Pb4Hg2SnTe7 (R3m)

This crystal was built from Pb4Cd2SnTe7 (R3m; itself made from PbTe by substitution) by replacing Cd by Hg.

How was it computed?
We optimised the atoms and lattice with plane-wave PBEsol, keeping the symmetry. For comparison we relaxed it with the machine-learned potential MACE-MPA-0 and r2SCAN.

Computing times, on virtual CPUs of a shared Intel Xeon server
Method | k-points | One run
PBEsol | 8×8×8 | 2.8 min on 6 CPUs
r2SCAN | 8×8×8 | 3.9 min on 4 CPUs
HSE06 | 4×4×4 | 2.9 min on 8 CPUs
HISS | 4×4×4 | 1.9 min on 8 CPUs
MACE-MPA-0 | n/a | under 1 s on 1 CPU
One run is the wall time to compute the 14-atom cell from scratch, at fixed geometry with those k-points, plus any analysis of its bands, orbitals and charges, which differs between methods.

A machine-learned potential finds that this structure, once disturbed, distorts and gains at least 30 meV per atom.

What does the calculation predict?
Formation energy (eV/atom): PBEsol gives −0.248, MACE-MPA-0 gives −0.288, r2SCAN gives −0.319
Volume per atom (Å³): PBEsol gives 31.15, MACE-MPA-0 gives 33.16, r2SCAN gives 32.53

It has no band gap in PBEsol.

What is known of its stability?
At 0 K, MACE-MPA-0 finds it unstable, with imaginary vibration at the zone centre (down to 26i cm⁻¹).

Where are the atoms?
Trigonal, R3m (No. 160, hexagonal axes), with a = 4.466 Å, c = 75.767 Å
Hg 3a (0, 0, 0.0726), 3a (0, 0, 0.4984)
Sn 3a (0, 0, 0.6440)
Te 3a (0, 0, 0.0007), 3a (0, 0, 0.7176), 3a (0, 0, 0.4274), 3a (0, 0, 0.1436), 3a (0, 0, 0.8535), 3a (0, 0, 0.5702), 3a (0, 0, 0.2871)
Pb 3a (0, 0, 0.3594), 3a (0, 0, 0.7855), 3a (0, 0, 0.2116), 3a (0, 0, 0.9284)

Sn has 6 Te at 3.13 to 3.14 Å; Hg has 6 Te at 3.05 to 3.06 Å.